Relaxed structures: La3Ag3In

One point defect at a time was put into La3Ag3In: La interstitial; B interstitial. The perfect cell has 28 atoms. Its lattice was held, and the atoms relaxed.

La3Ag3In (P-1), relaxed in PBEsol:
{"group": "P-1", "cell": {"a": 4.558, "b": 6.107, "c": 14.698, "alpha": 89.74, "beta": 81.08, "gamma": 68.09}, "sites": [["Ag", "2i", 0.0868, 0.2853, 0.5412], ["Ag", "2i", 0.2989, 0.1716, 0.2306], ["Ag", "2i", 0.4655, 0.1444, 0.9246], ["In", "2i", 0.3478, 0.9103, 0.3939], ["La", "2i", 0.0146, 0.7416, 0.2279], ["La", "2i", 0.1854, 0.7098, 0.9207], ["La", "2i", 0.3546, 0.676, 0.6153]]}

La3Ag3In (P-1), relaxed in r2SCAN+D3(BJ)-ATM:
{"group": "P-1", "cell": {"a": 4.591, "b": 6.086, "c": 15.183, "alpha": 89.7, "beta": 81.3, "gamma": 67.84}, "sites": [["Ag", "2i", 0.0924, 0.277, 0.5388], ["Ag", "2i", 0.3019, 0.1656, 0.23], ["Ag", "2i", 0.4667, 0.1438, 0.9248], ["In", "2i", 0.3539, 0.9017, 0.3892], ["La", "2i", 0.0171, 0.7345, 0.2293], ["La", "2i", 0.1835, 0.7122, 0.9206], ["La", "2i", 0.3531, 0.6822, 0.6121]]}

A neutral La interstitial in La3Ag3In (P-1), 28-atom cell, relaxed in r2SCAN:
29
Lattice="-5.6527 2.3066 0.0193 5.6527 6.9197 -0.0193 -0.8411 -2.3066 -15.105" pbc="T T T"
La -3.452 0.029 -13.967
Ag -0.074 0.007 -13.97
Ag 0.229 4.514 -13.961
La -2.329 2.708 -13.92
La 3.415 4.236 -13.924
La 0.805 2.26 -11.604
Ag -1.642 0.06 -11.517
Ag -1.562 4.568 -11.515
La -4.981 0.041 -11.447
La -2.355 2.31 -9.19
La 3.306 4.615 -9.244
In -0.02 0.018 -9.137
In 0 4.594 -9.14
Ag 1.125 2.305 -8.147
Ag 1.087 6.919 -8.144
Ag -2.003 -0.001 -6.924
Ag -1.971 4.622 -6.934
La -4.204 2.31 -5.851
In -0.892 2.309 -5.919
La 1.476 4.611 -5.891
In -0.888 6.924 -5.891
Ag 0.772 2.34 -3.561
Ag 0.743 6.884 -3.553
La -1.625 4.582 -3.479
La 3.922 6.951 -3.505
La -4.211 2.349 -1.397
Ag -0.85 2.347 -1.277
La 1.607 4.569 -1.218
Ag -0.797 6.893 -1.247

A neutral La interstitial in La3Ag3In (P-1), 28-atom cell, relaxed in PBEsol:
29
Lattice="-5.6653 2.279 0.0091 5.6653 6.8369 -0.0091 -0.8684 -2.279 -14.4941" pbc="T T T"
La -3.499 0.021 -13.407
Ag -0.094 -0.01 -13.404
La -2.365 2.661 -13.365
La 3.405 4.207 -13.361
Ag 0.194 4.487 -13.404
La 0.757 2.234 -11.164
Ag -1.686 0.06 -11.038
Ag -1.603 4.514 -11.043
La 0.608 6.876 -10.993
La -2.429 2.282 -8.866
La 3.247 4.565 -8.903
In -0.084 0.023 -8.693
In -0.067 4.538 -8.691
Ag 1.154 2.279 -7.853
Ag 1.111 6.839 -7.832
Ag -2.072 0 -6.602
Ag -2.045 4.565 -6.61
In -0.855 2.277 -5.756
In -0.865 6.843 -5.72
La -4.177 2.28 -5.573
La 1.503 4.557 -5.595
Ag 0.804 2.318 -3.443
Ag 0.792 6.792 -3.434
La -1.619 4.534 -3.319
La 3.972 6.859 -3.319
La -4.194 2.317 -1.383
Ag -0.838 2.315 -1.233
La 1.622 4.508 -1.168
Ag -0.79 6.811 -1.199

A neutral B interstitial in La3Ag3In (P-1), 28-atom cell, relaxed in r2SCAN:
29
Lattice="-5.6527 2.3066 0.0193 5.6527 6.9197 -0.0193 -0.8411 -2.3066 -15.105" pbc="T T T"
La 3.181 4.694 -14.056
Ag -0.116 4.658 -14.045
Ag 0 0.103 -13.943
La -2.403 2.355 -13.885
La 0.794 2.596 -11.679
La 0.842 6.749 -11.674
Ag -1.662 -0.144 -11.618
B 2.554 4.669 -11.581
Ag -1.727 4.859 -11.589
In 0.036 0.092 -9.352
La -2.322 2.394 -9.25
In 0.016 4.685 -9.181
La 3.341 4.695 -9.067
Ag 1.066 2.352 -8.149
Ag 1.064 7.04 -8.142
Ag -1.994 0.121 -6.926
Ag -2.044 4.677 -6.866
La -4.222 2.388 -5.861
In -0.886 2.394 -5.885
La 1.412 4.721 -5.903
In -0.923 7.023 -5.838
Ag 0.685 2.38 -3.478
La -1.721 4.688 -3.477
Ag 0.671 7.03 -3.465
La 3.84 7.033 -3.507
La -4.29 2.453 -1.177
La 1.492 4.627 -1.23
Ag -0.975 6.933 -1.188
Ag -1.002 2.45 -1.145

A neutral B interstitial in La3Ag3In (P-1), 28-atom cell, relaxed in PBEsol:
29
Lattice="-5.6653 2.279 0.0091 5.6653 6.8369 -0.0091 -0.8684 -2.279 -14.4941" pbc="T T T"
La 3.175 4.629 -13.594
Ag -0.099 4.613 -13.479
Ag 0.014 0.096 -13.354
La -2.42 2.338 -13.303
Ag -1.736 -0.178 -11.158
La 0.781 2.573 -11.215
B 2.554 4.63 -11.158
La 0.788 6.684 -11.217
Ag -1.771 4.849 -11.135
La -2.402 2.357 -8.961
In -0.041 0.086 -8.927
In -0.085 4.63 -8.742
La 3.254 4.643 -8.675
Ag 1.078 2.323 -7.846
Ag 1.054 6.952 -7.81
Ag -2.057 0.119 -6.628
Ag -2.108 4.614 -6.573
In -0.878 2.365 -5.715
La -4.223 2.353 -5.58
La 1.427 4.661 -5.575
In -0.92 6.931 -5.63
Ag 0.713 2.353 -3.353
La -1.776 0.121 -3.308
La -1.724 4.608 -3.313
Ag 0.714 6.939 -3.322
La 1.516 4.581 -1.173
La -4.229 2.421 -1.141
Ag -0.962 2.436 -1.087
Ag -0.983 6.827 -1.143

A neutral B interstitial in La3Ag3In (P-1), 28-atom cell, relaxed in r2SCAN+D3(BJ)-ATM:
29
Lattice="-5.6363 2.2956 0.0079 5.6363 6.8868 -0.0079 -0.8689 -2.2956 -14.9836" pbc="T T T"
Ag -0.133 4.64 -13.933
La 3.144 4.671 -13.946
Ag -0.025 0.101 -13.829
La -2.43 2.347 -13.773
La 0.76 2.571 -11.593
La 0.806 6.732 -11.584
Ag -1.693 -0.136 -11.523
B 2.509 4.649 -11.48
Ag -1.752 4.835 -11.497
In 0.013 0.089 -9.269
La -2.34 2.382 -9.2
In 0.001 4.661 -9.11
La 3.309 4.67 -8.982
Ag 1.052 2.339 -8.082
Ag 1.047 7.006 -8.071
Ag -1.999 0.122 -6.878
Ag -2.049 4.652 -6.815
La -4.211 2.374 -5.81
In -0.888 2.381 -5.845
La 1.405 4.699 -5.836
In -0.928 6.989 -5.793
Ag 0.685 2.368 -3.451
La 3.819 7.002 -3.462
La -1.723 4.662 -3.446
Ag 0.668 6.996 -3.436
La -4.275 2.441 -1.176
La 1.49 4.607 -1.218
Ag -0.981 6.899 -1.177
Ag -1.005 2.44 -1.133
